Relaxed structures: Sr2P

In Sr2P, every Sr atom was replaced by Ca, Ba or La. Each began in the structure of Sr2P, and the atoms and the lattice relaxed within its symmetry.

Sr2P (Pnnm), relaxed in PBEsol (our DFT code):
{"group": "Pnnm", "cell": {"a": 7.153, "b": 7.169, "c": 4.408}, "sites": [["P", "2a", 0, 0, 0], ["Sr", "4g", 0.2041, 0.8012, 0.5]]}

Sr2P (Pnnm), relaxed in GAM (VASP):
{"group": "Pnnm", "cell": {"a": 7.255, "b": 7.261, "c": 4.488}, "sites": [["P", "2a", 0, 0, 0], ["Sr", "4g", 0.2012, 0.8002, 0.5]]}

Sr2P (Pnnm), relaxed in BLYP (Quantum ESPRESSO):
{"group": "Pnnm", "cell": {"a": 7.311, "b": 7.314, "c": 4.551}, "sites": [["P", "2a", 0, 0, 0], ["Sr", "4g", 0.2006, 0.8002, 0.5]]}

Sr2P (Pnnm), relaxed in r2SCAN (our DFT code):
{"group": "Pnnm", "cell": {"a": 7.255, "b": 7.257, "c": 4.461}, "sites": [["P", "2a", 0, 0, 0], ["Sr", "4g", 0.2011, 0.7995, 0.5]]}

Sr2P (Pnnm), relaxed in HSE06 (our DFT code):
{"group": "Pnnm", "cell": {"a": 7.259, "b": 7.261, "c": 4.447}, "sites": [["P", "2a", 0, 0, 0], ["Sr", "4g", 0.2009, 0.7995, 0.5]]}

Sr2P (Pnnm), relaxed in HSE12s (our DFT code):
{"group": "Pnnm", "cell": {"a": 7.254, "b": 7.256, "c": 4.454}, "sites": [["P", "2a", 0, 0, 0], ["Sr", "4g", 0.2007, 0.7996, 0.5]]}

Sr2P (Pnnm), relaxed in WC (SIESTA):
{"group": "Pnnm", "cell": {"a": 7.085, "b": 7.091, "c": 4.47}, "sites": [["P", "2a", 0, 0, 0], ["Sr", "4g", 0.2019, 0.7984, 0.5]]}

Ca2P (Pnnm), relaxed in PBEsol (our DFT code):
{"group": "Pnnm", "cell": {"a": 6.686, "b": 6.701, "c": 4.169}, "sites": [["Ca", "4g", 0.2046, 0.8021, 0.5], ["P", "2a", 0, 0, 0]]}

Ca2P (Pnnm), relaxed in GAM (VASP):
{"group": "Pnnm", "cell": {"a": 6.761, "b": 6.765, "c": 4.224}, "sites": [["Ca", "4g", 0.2015, 0.7999, 0.5], ["P", "2a", 0, 0, 0]]}

Ca2P (Pnnm), relaxed in r2SCAN (our DFT code):
{"group": "Pnnm", "cell": {"a": 6.768, "b": 6.77, "c": 4.207}, "sites": [["Ca", "4g", 0.2017, 0.7996, 0.5], ["P", "2a", 0, 0, 0]]}

Ca2P (Pnnm), relaxed in HSE06 (our DFT code):
{"group": "Pnnm", "cell": {"a": 6.789, "b": 6.791, "c": 4.199}, "sites": [["Ca", "4g", 0.2016, 0.7991, 0.5], ["P", "2a", 0, 0, 0]]}

Ca2P (Pnnm), relaxed in HSE12s (our DFT code):
{"group": "Pnnm", "cell": {"a": 6.789, "b": 6.791, "c": 4.212}, "sites": [["Ca", "4g", 0.2014, 0.7995, 0.5], ["P", "2a", 0, 0, 0]]}

Ca2P (Pnnm), relaxed in WC (SIESTA):
{"group": "Pnnm", "cell": {"a": 6.648, "b": 6.658, "c": 4.213}, "sites": [["Ca", "4g", 0.2027, 0.8012, 0.5], ["P", "2a", 0, 0, 0]]}

Ba2P (Pnnm), relaxed in GAM (VASP):
{"group": "Pnnm", "cell": {"a": 7.749, "b": 7.752, "c": 4.728}, "sites": [["Ba", "4g", 0.1996, 0.8012, 0.5], ["P", "2a", 0, 0, 0]]}

Ba2P (started in Pnnm), relaxed in r2SCAN (our DFT code):
{"group": "P4_2/mnm", "cell": {"a": 7.706, "c": 4.693}, "sites": [["Ba", "4f", 0.2001, 0.7999, 0.5], ["P", "2a", 0, 0, 0]]}

Ba2P (started in Pnnm), relaxed in HSE06 (our DFT code):
{"group": "P4_2/mnm", "cell": {"a": 7.7, "c": 4.676}, "sites": [["Ba", "4f", 0.1999, 0.8001, 0.5], ["P", "2a", 0, 0, 0]]}

Ba2P (started in Pnnm), relaxed in HSE12s (our DFT code):
{"group": "P4_2/mnm", "cell": {"a": 7.692, "c": 4.686}, "sites": [["Ba", "4f", 0.1998, 0.8002, 0.5], ["P", "2a", 0, 0, 0]]}

Ba2P (Pnnm), relaxed in WC (SIESTA):
{"group": "Pnnm", "cell": {"a": 7.44, "b": 7.441, "c": 4.723}, "sites": [["Ba", "4g", 0.2019, 0.7985, 0.5], ["P", "2a", 0, 0, 0]]}

La2P (Pnnm), relaxed in GAM (VASP):
{"group": "Pnnm", "cell": {"a": 6.899, "b": 7.194, "c": 4.169}, "sites": [["La", "4g", 0.2474, 0.3334, 0], ["P", "2a", 0, 0, 0]]}

La2P (Pnnm), relaxed in BLYP (Quantum ESPRESSO):
{"group": "Pnnm", "cell": {"a": 6.875, "b": 7.227, "c": 4.239}, "sites": [["La", "4g", 0.2454, 0.3384, 0], ["P", "2a", 0, 0, 0]]}

La2P (Pnnm), relaxed in r2SCAN (our DFT code):
{"group": "Pnnm", "cell": {"a": 6.834, "b": 7.095, "c": 4.156}, "sites": [["La", "4g", 0.2448, 0.3392, 0], ["P", "2a", 0, 0, 0]]}

La2P (Pnnm), relaxed in HSE06 (our DFT code):
{"group": "Pnnm", "cell": {"a": 6.806, "b": 7.06, "c": 4.166}, "sites": [["La", "4g", 0.2463, 0.3394, 0], ["P", "2a", 0, 0, 0]]}

La2P (Pnnm), relaxed in HSE12s (our DFT code):
{"group": "Pnnm", "cell": {"a": 6.815, "b": 7.088, "c": 4.178}, "sites": [["La", "4g", 0.2495, 0.3366, 0], ["P", "2a", 0, 0, 0]]}

La2P (Pnnm), relaxed in WC (SIESTA):
{"group": "Pnnm", "cell": {"a": 6.674, "b": 6.993, "c": 4.078}, "sites": [["La", "4g", 0.236, 0.3465, 0], ["P", "2a", 0, 0, 0]]}

Ca2P (Pnnm), held on the lattice of Sr2P, relaxed in PBEsol (our DFT code):
{"group": "Pnnm", "cell": {"a": 7.156, "b": 7.169, "c": 4.407}, "sites": [["Ca", "4g", 0.1947, 0.8057, 0.5], ["P", "2a", 0, 0, 0]]}

Ca2P (Pnnm), held on the lattice of Sr2P, relaxed in GAM (VASP):
{"group": "Pnnm", "cell": {"a": 7.257, "b": 7.26, "c": 4.488}, "sites": [["Ca", "4g", 0.1926, 0.8075, 0.5], ["P", "2a", 0, 0, 0]]}

Ca2P (started in Pnnm), held on the lattice of Sr2P, relaxed in r2SCAN (our DFT code):
{"group": "P4_2/mnm", "cell": {"a": 7.256, "c": 4.461}, "sites": [["Ca", "4f", 0.1936, 0.8064, 0.5], ["P", "2a", 0, 0, 0]]}

Ca2P (started in Pnnm), held on the lattice of Sr2P, relaxed in HSE06 (our DFT code):
{"group": "P4_2/mnm", "cell": {"a": 7.26, "c": 4.446}, "sites": [["Ca", "4f", 0.1934, 0.8066, 0.5], ["P", "2a", 0, 0, 0]]}

Ca2P (started in Pnnm), held on the lattice of Sr2P, relaxed in HSE12s (our DFT code):
{"group": "P4_2/mnm", "cell": {"a": 7.255, "c": 4.453}, "sites": [["Ca", "4f", 0.1934, 0.8066, 0.5], ["P", "2a", 0, 0, 0]]}

Ca2P (started in Pnnm), held on the lattice of Sr2P, relaxed in WC (SIESTA):
{"group": "P4_2/mnm", "cell": {"a": 7.088, "c": 4.47}, "sites": [["Ca", "4f", 0.1967, 0.8033, 0.5], ["P", "2a", 0, 0, 0]]}
